Relaxed structures: Sr2AgAuP2

One point defect at a time was put into Sr2AgAuP2: Ag vacancy; P-on-Ag antisite; P-on-Au antisite. The perfect cell has 24 atoms. Its lattice was held, and the atoms relaxed.

A neutral Ag vacancy in Sr2AgAuP2 (P-6m2), 24-atom cell, relaxed in PBE (Quantum ESPRESSO):
{"group": "P-6m2", "cell": {"a": 8.79, "c": 8.472}, "sites": [["Ag", "3j", 0.1656, 0.3311, 0], ["Au", "1d", "1/3", "2/3", 0.5], ["Au", "3k", 0.3318, 0.1659, 0.5], ["P", "1c", "1/3", "2/3", 0], ["P", "1f", "2/3", "1/3", 0.5], ["P", "3j", 0.3366, 0.1683, 0], ["P", "3k", 0.1676, 0.3352, 0.5], ["Sr", "2g", 0, 0, 0.2433], ["Sr", "6n", 0.5057, 0.0114, 0.2384]]}

A neutral P-on-Ag antisite in Sr2AgAuP2 (P-6m2), 24-atom cell, relaxed in PBE (Quantum ESPRESSO):
{"group": "P-6m2", "cell": {"a": 8.79, "c": 8.472}, "sites": [["Ag", "3j", 0.5014, 0.0029, 0], ["Au", "1f", "2/3", "1/3", 0.5], ["Au", "3k", 0.1669, 0.3337, 0.5], ["P", "1a", 0, 0, 0], ["P", "1b", 0, 0, 0.5], ["P", "1e", "2/3", "1/3", 0], ["P", "3j", 0.1704, 0.3407, 0], ["P", "3k", 0.501, 0.002, 0.5], ["Sr", "2h", "1/3", "2/3", 0.255], ["Sr", "6n", 0.3224, 0.1612, 0.2488]]}

A neutral P-on-Au antisite in Sr2AgAuP2 (P-6m2), 24-atom cell, relaxed in PBE (Quantum ESPRESSO):
24
Lattice="0 0 8.4717 8.7896 0 0 -4.3948 7.612 0" pbc="T T T"
Sr 2.148 1.323 2.132
Sr 6.624 1.323 2.132
Sr 4.386 5.114 2.076
Sr -0.009 4.939 2.15
P 4.386 0.095 4.234
P -0.009 2.151 4.234
Au 4.386 2.595 4.234
P 2.294 3.913 4.234
P 6.478 3.913 4.234
Au -2.111 6.35 4.234
Au 2.094 6.35 4.234
P 4.386 7.537 4.234
Sr 2.148 1.323 6.335
Sr 6.624 1.323 6.335
Sr -0.009 4.939 6.317
Sr 4.386 5.114 6.391
Ag -0.009 0.022 8.469
P -0.009 2.55 8.469
P 4.386 2.531 8.469
Ag 2.2 3.817 8.469
Ag 6.572 3.817 8.469
P -2.201 6.356 8.469
P 2.184 6.356 8.469
Ag -0.009 7.594 8.469
